Relaxed structures: Sr2LaRh

One point defect at a time was put into Sr2LaRh: Rh vacancy; Rh interstitial; La interstitial. The perfect cell has 36 atoms. Its lattice was held, and the atoms relaxed.

Sr2LaRh (Cm), relaxed in r2SCAN:
{"group": "Cm", "cell": {"a": 7.292, "b": 4.21, "c": 10.88, "beta": 102.91}, "sites": [["La", "2a", 0.4361, 0, 0.3078], ["Rh", "2a", 0.2276, 0.5, 0.1831], ["Sr", "2a", 0.0009, 0, 0.0033], ["Sr", "2a", 0.2174, 0, 0.6518]]}

Sr2LaRh (started in Cm), relaxed in PBEsol (doubtful: it relaxed to a cell whose proportions differ from the given one's by over 8%):
{"group": "R3m", "cell": {"a": 4.142, "c": 30.8}, "sites": [["La", "3a", 0, 0, 0.5626], ["Rh", "3a", 0, 0, 0.2723], ["Sr", "3a", 0, 0, 0.7833], ["Sr", "3a", 0, 0, 0.9997]]}

A neutral Rh vacancy in Sr2LaRh (Cm), 36-atom cell, relaxed in r2SCAN:
35
Lattice="-2.1051 -6.0768 10.6051 4.2101 4.8614 10.6051 -12.6304 0 0" pbc="T T T"
Sr -4.21 0.001 0.001
Sr -10.539 1.205 3.73
Sr -6.325 1.207 3.697
Sr -2.087 1.205 3.733
La -10.406 -1.284 7.315
La -2.228 -1.291 7.314
La -6.317 -1.247 7.336
La -8.435 2.423 7.314
La -4.197 2.423 7.303
La 0.004 2.575 7.314
Rh -6.316 3.647 8.611
Rh -6.318 -3.645 8.688
Rh -2.085 -3.553 8.674
Rh -10.544 -3.545 8.67
Rh -8.517 -0.035 8.67
Rh -4.116 -0.033 8.663
Rh -2.029 3.582 8.663
Rh 2.035 3.582 8.674
Sr -6.315 1.21 10.531
Sr -12.627 -2.459 10.622
Sr -8.421 -2.43 10.607
Sr -4.211 -2.431 10.606
Sr -10.499 1.227 10.622
Sr -2.121 1.224 10.602
Sr -10.536 -1.209 14.302
Sr -6.313 -1.203 14.302
Sr -2.099 -1.206 14.267
Sr -8.418 2.447 14.335
Sr -4.213 2.432 14.259
Sr -0.005 2.421 14.267
La -8.422 0.017 17.919
La -4.184 0.018 17.941
La -0.027 0.015 17.949
Sr -6.31 -1.213 21.136
Sr -10.525 -1.216 21.152

A neutral Rh vacancy in Sr2LaRh (Cm), 36-atom cell, relaxed in PBEsol (doubtful: it relaxed to a cell whose proportions differ from the given one's by over 8%):
35
Lattice="-2.0708 -5.9778 10.2667 4.1416 4.7823 10.2667 -12.4247 0 0" pbc="T T T"
Sr -4.142 -0.001 0.024
Sr -10.369 1.184 3.618
Sr -6.22 1.185 3.595
Sr -2.049 1.183 3.623
La -10.269 -1.244 7.049
La -2.158 -1.249 7.047
La -8.302 2.381 7.033
La -4.123 2.381 7.03
La 0.003 2.493 7.047
La -6.214 -1.222 7.064
Rh -6.213 3.587 8.328
Rh -6.215 -3.585 8.415
Rh -10.375 -3.499 8.395
Rh -2.049 -3.503 8.397
Rh -8.37 -0.026 8.395
Rh -4.057 -0.025 8.392
Rh -2.007 3.526 8.392
Rh 2.009 3.526 8.397
Sr -6.213 1.196 10.221
Sr -12.423 -2.406 10.298
Sr -8.286 -2.389 10.291
Sr -4.141 -2.391 10.291
Sr -10.34 1.201 10.298
Sr -2.078 1.2 10.286
Sr -2.063 -1.189 13.837
Sr -4.143 2.392 13.83
Sr -0.002 2.381 13.837
Sr -10.365 -1.189 13.861
Sr -6.207 -1.184 13.862
Sr -8.281 2.41 13.884
La -8.284 0.021 17.3
La -4.12 0.015 17.331
La -0.023 0.013 17.335
Sr -10.351 -1.197 20.497
Sr -6.213 -1.195 20.488

A neutral Rh interstitial in Sr2LaRh (Cm), 36-atom cell, relaxed in r2SCAN:
37
Lattice="-2.1051 -6.0768 10.6051 4.2101 4.8614 10.6051 -12.6304 0 0" pbc="T T T"
Sr -6.355 1.238 3.624
Sr -2.175 1.243 3.621
Sr -10.584 1.327 3.735
La -8.499 2.476 7.223
La -0.041 2.475 7.223
La -10.585 -1.188 7.309
La -6.382 -1.192 7.288
La -2.154 -1.187 7.288
La -4.263 2.477 7.288
Rh -10.581 -3.614 8.639
Rh -6.395 -3.6 8.6
Rh -2.138 -3.601 8.604
Rh -8.482 0.005 8.597
Rh -4.264 0.031 8.604
Rh -0.055 0.006 8.604
Rh -6.35 3.697 8.597
Rh -2.185 3.692 8.6
Rh 2.051 3.677 8.613
Sr -8.477 -2.396 10.534
Sr -4.264 -2.404 10.506
Sr -0.056 -2.398 10.527
Sr -2.156 1.249 10.506
Sr -6.378 1.252 10.486
Sr 2.05 1.254 10.506
Sr -6.37 -1.178 14.237
Sr -8.473 2.461 14.243
Sr -4.27 2.46 14.237
Sr -0.059 2.478 14.226
Sr -10.651 -1.221 14.34
Sr -2.095 -1.221 14.336
Rh -0.059 -2.397 16.23
La -0.059 0.013 17.828
La -8.474 0.038 17.914
La -4.273 0.036 17.91
Sr -6.374 -1.184 21.139
Sr -2.153 -1.188 21.105
Sr 2.044 -1.187 21.111

A neutral Rh interstitial in Sr2LaRh (Cm), 36-atom cell, relaxed in PBEsol (doubtful: it relaxed to a cell whose proportions differ from the given one's by over 8%):
37
Lattice="-2.0708 -5.9778 10.2667 4.1416 4.7823 10.2667 -12.4247 0 0" pbc="T T T"
Sr -6.257 1.221 3.531
Sr -2.136 1.225 3.53
Sr -10.41 1.288 3.592
La -10.412 -1.163 7.029
La -6.278 -1.169 7.012
La -2.12 -1.167 7.012
La -8.34 2.424 6.971
La -4.197 2.435 7.012
La -0.061 2.424 6.966
Rh -6.291 -3.54 8.336
Rh -2.103 -3.539 8.341
Rh -8.338 0.004 8.339
Rh -4.197 0.032 8.329
Rh -0.058 0.004 8.341
Rh -6.244 3.632 8.339
Rh -2.151 3.632 8.336
Rh 2.013 3.62 8.338
Rh -10.408 -3.555 8.352
Sr -10.409 -5.941 10.223
Sr -8.342 -2.362 10.223
Sr -4.197 -2.362 10.2
Sr -0.05 -2.362 10.219
Sr -6.27 1.229 10.193
Sr -2.124 1.229 10.2
Sr 2.015 1.237 10.195
Sr -6.266 -1.162 13.805
Sr -8.336 2.422 13.81
Sr -4.198 2.421 13.805
Sr -0.058 2.433 13.797
Sr -10.462 -1.193 13.859
Sr -2.074 -1.193 13.855
Rh -0.057 -2.358 15.675
La -0.058 0.036 17.233
La -8.341 0.034 17.295
La -4.196 0.031 17.288
Sr -2.118 -1.168 20.462
Sr 2.007 -1.168 20.462

A neutral La interstitial in Sr2LaRh (Cm), 36-atom cell, relaxed in r2SCAN:
37
Lattice="-2.1051 -6.0768 10.6051 4.2101 4.8614 10.6051 -12.6304 0 0" pbc="T T T"
Sr -8.706 0.165 0.397
Sr -6.348 1.007 3.558
Sr -10.496 1.081 3.928
Sr -2.06 1.163 4.059
La -4.834 2.169 6.751
La 0.276 2.377 7.231
La -6.266 -1.35 7.629
La -8.441 2.319 7.563
La -10.491 -1.251 7.662
La -2.116 -1.187 7.716
Rh -5.978 3.437 8.717
Rh -6.322 -3.856 8.841
Rh -10.463 -3.736 8.852
Rh -2.038 -3.729 8.948
Rh -8.486 -0.109 8.942
Rh -4.156 0.064 8.929
Rh 2.095 3.446 8.872
Sr -2.687 2.768 9.059
Rh -0.38 0.441 9.406
Sr -8.39 4.719 10.734
Sr -4.247 -2.652 10.782
Sr -8.361 -2.579 10.757
Sr -12.531 -2.536 10.795
Sr -6.258 1.147 10.772
Sr 0.114 4.685 10.839
Sr -10.506 1.134 10.927
La -2.027 0.399 11.25
Sr -4.128 2.356 14.362
Sr -10.454 -1.408 14.535
Sr -6.127 -1.326 14.502
Sr 0.032 2.321 14.583
Sr -8.35 2.356 14.61
Sr -2.114 -1.393 14.713
Rh -4.203 -2.572 16.692
La -4.19 0.01 17.929
La -8.345 -0.086 18.136
La 0.107 -0.07 18.19

A neutral La interstitial in Sr2LaRh (Cm), 36-atom cell, relaxed in PBEsol:
37
Lattice="-2.0708 -5.9778 10.2667 4.1416 4.7823 10.2667 -12.4247 0 0" pbc="T T T"
Sr -4.012 -0.125 0.247
Sr -8.605 0.162 0.459
Sr -6.283 0.97 3.484
Sr -10.34 1.041 3.839
Sr -2.029 1.122 3.863
La -4.678 2.05 6.523
La 0.282 2.302 6.979
La -8.249 2.281 7.309
La -6.19 -1.303 7.358
La -10.361 -1.234 7.402
La -2.064 -1.15 7.399
Rh -5.878 3.351 8.498
Rh -6.21 -3.761 8.559
Rh -10.276 -3.706 8.594
Rh -1.982 -3.658 8.619
Rh 2.084 3.429 8.591
Rh -8.327 -0.105 8.681
Rh -4.064 0.155 8.696
Sr -2.615 2.841 8.8
Rh -0.309 0.362 8.998
Sr -4.156 -2.585 10.424
Sr -8.24 4.656 10.403
Sr -12.336 -2.472 10.469
Sr -8.226 -2.54 10.461
Sr -6.182 1.121 10.508
Sr 2.071 1.136 10.591
La -2.068 0.411 10.865
Sr -4.091 2.301 13.939
Sr -6.054 -1.331 14.037
Sr -10.299 -1.399 14.091
Sr -0.022 2.28 14.112
Sr -2.091 -1.383 14.213
Sr -8.24 2.303 14.176
Rh -4.164 -2.562 16.108
La -4.103 0.041 17.325
La -8.174 -0.144 17.534
La 0.111 -0.078 17.549
